Relaxed structures: LaNi2B2C

In LaNi2B2C, every Ni atom was replaced by Rh or Pt. Each began in the structure of LaNi2B2C, and the atoms and the lattice relaxed within its symmetry.

LaNi2B2C (I4/mmm), relaxed in BLYP (VASP):
{"group": "I4/mmm", "cell": {"a": 3.863, "c": 9.903}, "sites": [["B", "4e", 0, 0, 0.35], ["C", "2b", 0, 0, 0.5], ["La", "2a", 0, 0, 0], ["Ni", "4d", 0, 0.5, 0.25]]}

LaRh2B2C (I4/mmm), relaxed in BLYP (VASP):
{"group": "I4/mmm", "cell": {"a": 3.967, "c": 10.436}, "sites": [["B", "4e", 0, 0, 0.3569], ["C", "2b", 0, 0, 0.5], ["La", "2a", 0, 0, 0], ["Rh", "4d", 0, 0.5, 0.25]]}

LaPt2B2C (I4/mmm), relaxed in PBEsol (our DFT code):
{"group": "I4/mmm", "cell": {"a": 3.853, "c": 10.689}, "sites": [["B", "4e", 0, 0, 0.3609], ["C", "2b", 0, 0, 0.5], ["La", "2a", 0, 0, 0], ["Pt", "4d", 0, 0.5, 0.25]]}

LaPt2B2C (I4/mmm), relaxed in BLYP (VASP):
{"group": "I4/mmm", "cell": {"a": 3.978, "c": 10.868}, "sites": [["B", "4e", 0, 0, 0.3641], ["C", "2b", 0, 0, 0.5], ["La", "2a", 0, 0, 0], ["Pt", "4d", 0, 0.5, 0.25]]}

LaPt2B2C (I4/mmm), relaxed in PBE (CP2K):
{"group": "I4/mmm", "cell": {"a": 3.904, "c": 10.779}, "sites": [["B", "4e", 0, 0, 0.362], ["C", "2b", 0, 0, 0.5], ["La", "2a", 0, 0, 0], ["Pt", "4d", 0, 0.5, 0.25]]}

LaRh2B2C (I4/mmm), held on the lattice of LaNi2B2C, relaxed in PBEsol (our DFT code):
{"group": "I4/mmm", "cell": {"a": 3.747, "c": 9.724}, "sites": [["B", "4e", 0, 0, 0.3503], ["C", "2b", 0, 0, 0.5], ["La", "2a", 0, 0, 0], ["Rh", "4d", 0, 0.5, 0.25]]}

LaRh2B2C (I4/mmm), held on the lattice of LaNi2B2C, relaxed in BLYP (VASP):
{"group": "I4/mmm", "cell": {"a": 3.863, "c": 9.903}, "sites": [["B", "4e", 0, 0, 0.3529], ["C", "2b", 0, 0, 0.5], ["La", "2a", 0, 0, 0], ["Rh", "4d", 0, 0.5, 0.25]]}

LaRh2B2C (I4/mmm), held on the lattice of LaNi2B2C, relaxed in PBE (CP2K):
{"group": "I4/mmm", "cell": {"a": 3.799, "c": 9.839}, "sites": [["B", "4e", 0, 0, 0.3514], ["C", "2b", 0, 0, 0.5], ["La", "2a", 0, 0, 0], ["Rh", "4d", 0, 0.5, 0.25]]}
